Crystal record: SnPb5Si2 (Cm)

This crystal was derived from SnGe5Si2 (Cm; itself made from Ge by substitution) by replacing Ge by Pb.

Method
We optimised the atoms and lattice with plane-wave PBE in VASP, keeping the symmetry.

Computing times, on virtual CPUs of a shared server
Method | k-points | One run
PBE (VASP) | 7×7×6 | 2.9 min on 8 CPUs
One run is the wall time to compute the 8-atom cell from scratch, at fixed geometry with those k-points, plus any analysis of its bands, orbitals and charges, which differs between methods.

A machine-learned potential finds that this structure, once disturbed, distorts and gains at least 65 meV per atom. The density of states is a broadened average over interpolated bands, and can be 20% or more from the value at the Fermi level itself.

Structure
The crystal is monoclinic (Cm). Its primitive cell in extended XYZ format, in Å:
8
Lattice="4.5427 -4.7005 0.0209 4.5427 4.7005 0.0209 -4.522 0 6.7321" pbc="T T T"
Si -4.378 0 6.579
Si -2.467 0 5.158
Pb 4.573 -2.567 1.568
Pb -0.147 0 6.68
Pb 4.573 2.567 1.568
Pb 2.286 2.509 3.548
Pb 2.286 -2.509 3.548
Sn 2.463 0 5.158

Properties
Property | PBE
Formation energy (eV/atom) | 0.307
Volume per atom (Å³) | 36.05
Density of states at E_F (states/eV per atom) | 0.25

It has no band gap in PBE. The machine-learned potential PET-OMat-S has no result, as it relaxes the crystal to another structure.

Stability
In PBE it is unstable against its elements.